Relaxed structures: Hg2Zn3Se3Te2

Films of Hg2Zn3Se3Te2 with (11-20) faces were cut to different thicknesses. Each has the bulk's composition, and bare surfaces. Indices refer to the conventional cell of the ordered crystal (R3m). The in-plane lattice was held at the bulk's, and all atoms relaxed.

The (11-20) surface of Hg2Zn3Se3Te2 (R3m), 4.2 Å film, relaxed in r2SCAN:
20
Lattice="17.751 0.003 0 -1.0248 7.3115 0 0 0 15.1165" pbc="T T F"
Te 16.459 1.298 5.964
Se 4.939 7.097 6.243
Te 12.414 5.503 6.258
Se 9.323 2.702 6.531
Se 2.082 4.329 6.516
Zn 14.248 0.52 7.102
Zn 10.089 4.871 7.25
Zn 2.825 6.509 7.233
Hg 6.9 2.004 7.272
Hg -0.342 3.567 7.264
Hg 6.387 5.66 7.845
Zn 10.601 1.215 7.867
Zn 3.338 2.854 7.884
Hg -0.854 7.223 7.853
Zn 13.735 4.176 8.014
Se 2.595 0.673 8.6
Se 8.811 6.358 8.586
Te 12.927 1.847 8.859
Se 5.452 3.441 8.873
Te 15.946 4.953 9.153

The (11-20) surface of Hg2Zn3Se3Te2 (R3m), 4.2 Å film, relaxed in PBEsol:
20
Lattice="17.6058 -0.0001 0 -1.0177 7.2607 0 0 0 15.1165" pbc="T T F"
Te 16.328 1.28 5.983
Se 4.904 7.042 6.249
Te 12.304 5.47 6.251
Se 9.245 2.679 6.508
Se 2.067 4.296 6.493
Zn 14.126 0.518 7.118
Zn 2.799 6.462 7.242
Hg 6.845 1.992 7.263
Hg -0.33 3.544 7.256
Zn 9.998 4.836 7.255
Zn 10.507 1.205 7.862
Zn 3.308 2.832 7.875
Hg 6.336 5.622 7.853
Hg -0.839 7.174 7.861
Zn 13.617 4.148 7.999
Se 2.576 0.665 8.623
Se 8.736 6.31 8.609
Te 12.812 1.84 8.865
Se 5.413 3.412 8.867
Te 15.819 4.91 9.133

The (11-20) surface of Hg2Zn3Se3Te2 (R3m), 6.3 Å film, relaxed in r2SCAN:
30
Lattice="17.751 0.003 0 -1.0248 7.3115 0 0 0 17.2329" pbc="T T F"
Te 16.664 1.012 6.024
Te 12.391 5.455 6.292
Se 5.031 6.922 6.276
Se 9.474 2.662 6.535
Se 2.326 4.185 6.52
Hg -0.155 3.491 6.798
Zn 14.258 0.521 6.859
Hg 7.018 1.928 6.885
Zn 9.976 4.956 7.088
Zn 2.809 6.48 7.079
Hg 17.536 0.301 8.616
Se 2.616 0.598 8.616
Zn 10.271 1.589 8.616
Te 12.936 1.908 8.616
Zn 3.116 3.126 8.616
Se 5.565 3.361 8.616
Zn 13.31 4.554 8.616
Te 15.957 4.837 8.616
Hg 5.96 6.004 8.616
Se 8.735 6.387 8.616
Zn 9.976 4.956 10.144
Zn 2.809 6.48 10.154
Hg 7.018 1.928 10.348
Zn 14.258 0.521 10.374
Hg -0.155 3.491 10.435
Se 9.474 2.662 10.698
Se 2.326 4.185 10.713
Te 12.391 5.455 10.941
Se 5.031 6.922 10.956
Te 16.664 1.012 11.209

The (11-20) surface of Hg2Zn3Se3Te2 (R3m), 6.3 Å film, relaxed in PBEsol:
30
Lattice="17.6058 -0.0001 0 -1.0177 7.2607 0 0 0 17.2329" pbc="T T F"
Te 16.538 0.992 6.05
Te 12.293 5.41 6.3
Se 4.999 6.867 6.289
Se 9.397 2.637 6.533
Se 2.305 4.149 6.519
Hg -0.162 3.46 6.825
Zn 14.147 0.514 6.886
Hg 6.954 1.918 6.912
Zn 9.893 4.918 7.11
Zn 2.789 6.43 7.101
Hg 17.428 0.286 8.616
Se 2.587 0.607 8.616
Zn 10.176 1.588 8.616
Te 12.82 1.904 8.616
Zn 3.07 3.117 8.616
Se 5.513 3.344 8.616
Zn 13.187 4.531 8.616
Te 15.817 4.807 8.616
Hg 5.923 5.968 8.616
Se 8.65 6.354 8.616
Zn 9.893 4.918 10.122
Zn 2.789 6.43 10.132
Zn 14.147 0.514 10.347
Hg 6.954 1.918 10.321
Hg -0.162 3.46 10.408
Se 9.397 2.637 10.7
Se 2.305 4.149 10.714
Te 12.293 5.41 10.933
Se 4.999 6.867 10.944
Te 16.538 0.992 11.183

The (11-20) surface of Hg2Zn3Se3Te2 (R3m), 8.5 Å film, relaxed in r2SCAN:
40
Lattice="17.751 0.003 0 -1.0248 7.3115 0 0 0 19.3494" pbc="T T F"
Te 16.557 1.122 5.8
Te 12.424 5.429 6.234
Se 5.013 7.015 6.188
Se 9.394 2.629 6.604
Se 2.331 4.178 6.567
Zn 14.267 0.49 6.889
Hg -0.159 3.443 6.902
Hg 6.919 1.962 7.143
Zn 10.082 4.867 7.198
Zn 2.894 6.445 7.187
Hg 0.034 0.119 8.091
Hg 6.228 5.829 8.171
Zn 13.458 4.466 8.442
Zn 10.281 1.506 8.564
Zn 3.114 3.076 8.583
Se 2.669 0.562 8.67
Te 12.937 1.86 8.653
Se 8.843 6.305 8.69
Te 16.063 4.813 8.753
Se 5.551 3.373 8.856
Se 5.038 7.028 10.493
Te 16.575 1.157 10.597
Se 9.355 2.65 10.66
Se 2.157 4.217 10.679
Te 12.425 5.515 10.696
Zn 9.768 5.162 10.785
Zn 2.601 6.732 10.766
Zn 13.97 0.81 10.907
Hg 6.741 2.173 11.178
Hg -0.479 3.775 11.259
Zn 10.594 1.211 12.151
Zn 3.407 2.789 12.163
Hg 6.407 5.618 12.206
Hg -0.671 7.099 12.448
Zn 13.754 4.146 12.46
Se 8.881 6.285 12.746
Se 2.844 0.522 12.782
Te 12.936 1.774 13.115
Se 5.525 3.359 13.162
Te 16.045 4.777 13.549

The (11-20) surface of Hg2Zn3Se3Te2 (R3m), 8.5 Å film, relaxed in PBEsol:
40
Lattice="17.6058 -0.0001 0 -1.0177 7.2607 0 0 0 19.3494" pbc="T T F"
Te 16.434 1.092 5.836
Te 12.321 5.389 6.248
Se 4.983 6.943 6.215
Se 9.33 2.608 6.605
Se 2.318 4.136 6.571
Zn 14.155 0.484 6.92
Hg -0.15 3.405 6.92
Hg 6.878 1.934 7.136
Zn 9.994 4.837 7.226
Zn 2.87 6.392 7.214
Hg 0.017 0.143 8.151
Hg 6.157 5.827 8.257
Zn 13.34 4.437 8.448
Zn 10.195 1.505 8.576
Zn 3.076 3.047 8.594
Se 2.638 0.555 8.688
Te 12.832 1.851 8.67
Te 15.93 4.775 8.747
Se 8.762 6.274 8.707
Se 5.507 3.342 8.832
Se 4.998 6.972 10.517
Te 16.438 1.145 10.602
Se 9.271 2.643 10.642
Se 2.13 4.185 10.661
Te 12.323 5.482 10.679
Zn 9.686 5.136 10.773
Zn 2.567 6.678 10.756
Zn 13.849 0.807 10.901
Hg 6.665 2.196 11.092
Hg -0.492 3.773 11.199
Zn 10.503 1.206 12.123
Zn 3.379 2.762 12.135
Hg 6.369 5.564 12.214
Zn 13.646 4.114 12.429
Hg -0.659 7.035 12.429
Se 8.821 6.238 12.744
Se 2.827 0.506 12.778
Te 12.83 1.758 13.101
Se 5.491 3.312 13.134
Te 15.926 4.723 13.513
